Relaxed structures: In2CTe

One point defect at a time was put into In2CTe: C vacancy; In vacancy (3-fold site); Te vacancy. The perfect cell has 28 atoms. Its lattice was held, and the atoms relaxed.

A neutral C vacancy in In2CTe (R3m), 28-atom cell, relaxed in PBE (VASP):
{"group": "R3", "cell": {"a": 10.616, "c": 22.109}, "sites": [["C", "9b", 0.0386, 0.227, 0.4343], ["C", "9b", 0.141, 0.7051, 0.7657], ["In", "3a", 0, 0, 0.1149], ["In", "3a", 0, 0, 0.7103], ["In", "9b", 0.0495, 0.4406, 0.4508], ["In", "9b", 0.0497, 0.238, 0.3338], ["In", "9b", 0.1366, 0.7129, 0.6651], ["In", "9b", 0.1381, 0.7063, 0.121], ["Te", "3a", 0, 0, 0.2599], ["Te", "9b", 0.0484, 0.2386, 0.9255], ["Te", "9b", 0.165, 0.7122, 0.2689]]}

A neutral In vacancy (3-fold site) in In2CTe (R3m), 28-atom cell, spin-polarized, relaxed in PBE (VASP):
{"group": "R3", "cell": {"a": 10.616, "c": 22.109}, "sites": [["C", "3a", 0, 0, 0.6255], ["C", "9b", 0.0413, 0.2341, 0.2935], ["C", "9b", 0.1005, 0.7281, 0.6232], ["In", "3a", 0, 0, 0.5258], ["In", "9b", 0.0338, 0.2277, 0.6431], ["In", "9b", 0.045, 0.2307, 0.1937], ["In", "9b", 0.1417, 0.7164, 0.5282], ["In", "9b", 0.1458, 0.707, 0.9783], ["Te", "3a", 0, 0, 0.117], ["Te", "9b", 0.0478, 0.2369, 0.7892], ["Te", "9b", 0.1447, 0.718, 0.1194]]}

A neutral Te vacancy in In2CTe (R3m), 28-atom cell, relaxed in PBE (VASP):
{"group": "R3", "cell": {"a": 10.616, "c": 22.109}, "sites": [["C", "3a", 0, 0, 0.9115], ["C", "9b", 0.0468, 0.235, 0.5802], ["C", "9b", 0.1452, 0.7175, 0.9115], ["In", "3a", 0, 0, 0.2551], ["In", "3a", 0, 0, 0.8119], ["In", "9b", 0.0357, 0.1925, 0.4806], ["In", "9b", 0.0424, 0.2378, 0.9261], ["In", "9b", 0.1407, 0.7142, 0.2642], ["In", "9b", 0.1484, 0.7258, 0.8113], ["Te", "9b", 0.0621, 0.2542, 0.0736], ["Te", "9b", 0.146, 0.7324, 0.4078]]}
